Computed properties of NiRh3 (Pm-3m)

This crystal was built from Rh (Fm-3m) by replacing 25% of the Rh by Ni in an ordered pattern.

How was it computed?
VASP relaxed the cell in PBE, with PBE PAW potentials (Ni, Rh_pv), a 450 eV cutoff, Gaussian smearing of 0.1 eV. A copy was also relaxed with the machine-learned potential SevenNet-0.

Computing times, on virtual CPUs of a shared server
Method | k-points | One run
PBE (VASP) | 9×9×9 | 94 s on 1 CPU
SevenNet-0 | n/a | under 1 s on 1 CPU
One run is the wall time to compute the 4-atom cell from scratch, at fixed geometry with those k-points, plus any analysis of its bands, orbitals and charges, which differs between methods.

The plasma energy is the unscreened one, from the bands' slopes on the Fermi surface, which was sampled on a fine grid of its own, and not on the k-mesh. It is not the plasmon's energy, which is shifted by transitions between bands. Among metals that have been measured, Drude fits to optical data mostly come within 10% of such values for simple and noble metals. They are up to about 40% lower for transition metals and their compounds, and lower still for strongly correlated ones. Bulk NiRh3 was computed with parallel spins. At its relaxed geometry under PBE, the lower of two antiparallel starts ends about 25 meV per magnetic atom higher, and no other order was tried.

Where are the atoms?
The crystal is cubic, Pm-3m (No. 221), with a = 3.774 Å. Its sites are Ni 1a (0, 0, 0); Rh 3c (0, 1/2, 1/2).

What is known of its stability?
At 0 K, PBE finds no imaginary vibration at the zone centre. In PBE it is unstable against its elements.

What does the calculation predict?
Property | Method and value
Formation energy (eV/atom) | PBE gives 0.044, SevenNet-0 gives 0.041
Spin moment per atom (μB) | PBE gives 0.53
Volume per atom (Å³) | PBE gives 13.44, SevenNet-0 gives 13.55
Drude plasma energy (mean over directions), in eV | PBE gives 7.29

It has no band gap in PBE, and the states at the Fermi level are mainly Rh d and Ni d.